Relaxed structures: Ti

Superlattices of Ti and Al were built with (0001) interfaces. Each has n planes of Ti and then n of Al, and n was varied. Each stands free: its atoms and lattice relaxed, so the two kinds of layer share one in-plane lattice. The two pure crystals are given unstrained, in the same structure.

TiAl (P-6m2), 1 + 1 superlattice, relaxed in PBEsol (VASP):
{"group": "P-6m2", "cell": {"a": 2.845, "c": 4.621}, "sites": [["Al", "1a", 0, 0, 0], ["Ti", "1d", "1/3", "2/3", 0.5]]}

TiAl (P-6m2), 1 + 1 superlattice, relaxed in PBE (Quantum ESPRESSO):
{"group": "P-6m2", "cell": {"a": 2.881, "c": 4.647}, "sites": [["Al", "1a", 0, 0, 0], ["Ti", "1d", "1/3", "2/3", 0.5]]}

TiAl (P-3m1), 2 + 2 superlattice, relaxed in PBEsol (VASP):
{"group": "P-3m1", "cell": {"a": 2.921, "c": 8.88}, "sites": [["Al", "2d", "1/3", "2/3", 0.8756], ["Ti", "2d", "1/3", "2/3", 0.3766]]}

TiAl (P-6m2), 3 + 3 superlattice, relaxed in PBEsol (VASP):
{"group": "P-6m2", "cell": {"a": 2.901, "c": 13.453}, "sites": [["Al", "1c", "1/3", "2/3", 0], ["Al", "2g", 0, 0, 0.1665], ["Ti", "1b", 0, 0, 0.5], ["Ti", "2h", "1/3", "2/3", 0.3322]]}
